Crystal record: BaScCoF7 (C2/c)

The starting structure is that of BaCuInF7 (C2/c), with Cu replaced by Co, and In replaced by Sc.

VASP relaxed the atoms and the lattice in PBE+U, with PBE PAW potentials (F, Sc_sv, Co, Ba_sv_GW), a 520 eV cutoff, Gaussian smearing of 0.05 eV, U = 3.32 eV on Co d and 4×4×4 k-points along the computed cell's own vectors. r2SCAN was run once at that geometry, with no U, from the same starting spins. The spins are collinear and spin–orbit coupling is left out, so no moment has an orbital part. An atom's moment is the part within a sphere round it, so the atoms' moments needn't add up to the cell's. In a test, such moments on V to Ni lay typically 0.2 to 0.4 μB from measured ordered moments. In a test, a search of spin orders like the one below ended with antiparallel spins for three in four known antiferromagnets, and with parallel ones for seven in eight ferromagnets.

Computing times, on virtual CPUs of a shared Intel Xeon server
Method | k-points | Work | Runs | Total CPU time
PBE+U (VASP) | 4×4×4 | 1 cell of 20 atoms, relaxed | 3 | 9.7 h
r2SCAN (VASP) | 4×4×4 | 1 cell of 20 atoms, fixed geometry | 1 | 2.9 h
A total includes any relaxation, mostly from another method's geometry, and further runs for band edges, spin states, other properties or references, whose cells and meshes can differ.

The PBE+U formation energy is against the pure elements, each relaxed by the same method but with no U on Co. It includes the fitted corrections of Wang et al. (2021) that the Materials Project uses: −0.462 eV for each F and −1.638 eV for each Co. In a test on known compounds, such values lay typically 0.05 eV per atom from measured enthalpies, and over 0.18 in one case of ten. It doesn't show whether the crystal is stable against other compounds.

The crystal is monoclinic, C2/c (No. 15), with a = 9.663 Å, b = 9.692 Å, c = 7.767 Å, β = 126.5°. These and the sites are of the conventional cell, and the computed one has 20 atoms.

Element | Site | Position | Spin moment in PBE+U (μB) | Spin moment in r2SCAN (μB)
F | 8f | 0.2116, 0.1215, 0.1774 | 0.03 | 0.04
F | 4e | 0, 0.0986, 3/4 | 0.02 | 0.02
F | 8f | 0.1086, 0.3894, 0.0014 | 0.04 | 0.05
F | 8f | 0.1424, 0.1484, 0.5034 | 0.00 | 0.00
Sc | 4a | 0, 0, 0 | 0.00 | 0.00
Co | 4c | 1/4, 1/4, 0 | 2.78 | 2.75
Ba | 4e | 0, 0.3830, 1/4 | 0.00 | 0.00

Property | Method and value
Net spin moment of the 20-atom cell | PBE+U gives 6.00 μB, r2SCAN gives 6.00 μB
Formation energy | PBE+U gives −3.658 eV/atom
Volume | PBE+U gives 14.62 Å³ per atom

In PBE+U the state given has parallel spins, and a gap at the computed k-points. Its spins started with sizes of 4 μB on Co. The crystal was first relaxed from a start with parallel spins, and one other pattern of signs was then tried at that geometry. The first state is the one given. The other had antiparallel spins that cancel, and lay within 1 meV per atom of Co of it, above or below. So small a difference leaves the true order open. The relaxation kept the symmetry of the atoms and their starting spins. Any distortions of under 0.02 Å were then averaged out.